Relaxed structures: BaSrZr2O6

Biaxial strain was applied to BaSrZr2O6 in the (001) plane. Positive strain is tensile. The atoms and the rest of the lattice relaxed, so that the only stress is the imposed one.

BaSrZr2O6 (P4/mmm), -2% biaxial strain in the (001) plane, relaxed in PBEsol (VASP):
{"group": "P4/mmm", "cell": {"a": 4.079, "c": 8.407}, "sites": [["Ba", "1d", 0.5, 0.5, 0.5], ["O", "1a", 0, 0, 0], ["O", "1b", 0, 0, 0.5], ["O", "4i", 0, 0.5, 0.2427], ["Sr", "1c", 0.5, 0.5, 0], ["Zr", "2g", 0, 0, 0.2465]]}

BaSrZr2O6 (P4/mmm), -1% biaxial strain in the (001) plane, relaxed in PBEsol (VASP):
{"group": "P4/mmm", "cell": {"a": 4.12, "c": 8.363}, "sites": [["Ba", "1d", 0.5, 0.5, 0.5], ["O", "1a", 0, 0, 0], ["O", "1b", 0, 0, 0.5], ["O", "4i", 0, 0.5, 0.243], ["Sr", "1c", 0.5, 0.5, 0], ["Zr", "2g", 0, 0, 0.2466]]}

BaSrZr2O6 (P4/mmm), +1% biaxial strain in the (001) plane, relaxed in PBEsol (VASP):
{"group": "P4/mmm", "cell": {"a": 4.204, "c": 8.284}, "sites": [["Ba", "1d", 0.5, 0.5, 0.5], ["O", "1a", 0, 0, 0], ["O", "1b", 0, 0, 0.5], ["O", "4i", 0, 0.5, 0.2435], ["Sr", "1c", 0.5, 0.5, 0], ["Zr", "2g", 0, 0, 0.2469]]}

BaSrZr2O6 (P4/mmm), +2% biaxial strain in the (001) plane, relaxed in PBEsol (VASP):
{"group": "P4/mmm", "cell": {"a": 4.245, "c": 8.248}, "sites": [["Ba", "1d", 0.5, 0.5, 0.5], ["O", "1a", 0, 0, 0], ["O", "1b", 0, 0, 0.5], ["O", "4i", 0, 0.5, 0.2437], ["Sr", "1c", 0.5, 0.5, 0], ["Zr", "2g", 0, 0, 0.247]]}

BaSrZr2O6 (P4/mmm), +2% biaxial strain in the (001) plane, other dimensions held, relaxed in PBEsol (VASP):
{"group": "P4/mmm", "cell": {"a": 4.245, "c": 8.322}, "sites": [["Ba", "1d", 0.5, 0.5, 0.5], ["O", "1a", 0, 0, 0], ["O", "1b", 0, 0, 0.5], ["O", "4i", 0, 0.5, 0.2438], ["Sr", "1c", 0.5, 0.5, 0], ["Zr", "2g", 0, 0, 0.2469]]}
